Crystal record: ScAl5N6 (P3m1)

This crystal was derived from GaAl5N6 (P3m1; itself made from AlN by substitution) by replacing Ga by Sc.

Method
We optimised the atoms and lattice with plane-wave PBEsol in VASP, keeping the symmetry. For comparison we relaxed it with the machine-learned potential MACE-MPA-0.

Computing times, on virtual CPUs of a shared server
Method | k-points | One run
PBEsol (VASP) | 10×10×2 | 89 s on 1 CPU
MACE-MPA-0 | n/a | under 1 s on 1 CPU
One run is the wall time to compute the 12-atom cell from scratch, at fixed geometry with those k-points, plus any analysis of its bands, orbitals and charges, which differs between methods.

Properties
Property | Method and value
Band gap (eV) | PBEsol gives 2.94
Formation energy (eV/atom) | PBEsol gives −1.484, MACE-MPA-0 gives −1.427
Volume per atom (Å³) | PBEsol gives 11.08, MACE-MPA-0 gives 11.33
Harmonic-mean electron mass (m_e) | PBEsol gives 1.006

In PBEsol the gap is indirect; the valence edge is mainly N p. mBJ in the program VASP has no result, as it failed a test of convergence.

Stability
At 0 K, MACE-MPA-0 finds it unstable against strain.

Structure
data_ScAl5N6
_symmetry_space_group_name_H-M 'P3m1'
_symmetry_Int_Tables_number 156
_cell_length_a 3.141
_cell_length_b 3.141
_cell_length_c 15.558
_cell_angle_alpha 90
_cell_angle_beta 90
_cell_angle_gamma 120
loop_
_atom_site_label
_atom_site_fract_x
_atom_site_fract_y
_atom_site_fract_z
N1 0.6667 0.3333 0.9505
N2 0.3333 0.6667 0.789
N3 0 0 0.6274
N4 0.6667 0.3333 0.466
N5 0.3333 0.6667 0.3038
N6 0 0 0.1116
Al1 0 0 0.9901
Al2 0.6667 0.3333 0.8285
Al3 0.3333 0.6667 0.6669
Al4 0 0 0.5054
Al5 0.6667 0.3333 0.3438
Sc1 0.3333 0.6667 0.1669

Sc has 4 N at 2.01 to 2.13 Å; Al has 4 N at 1.89 to 1.92 Å.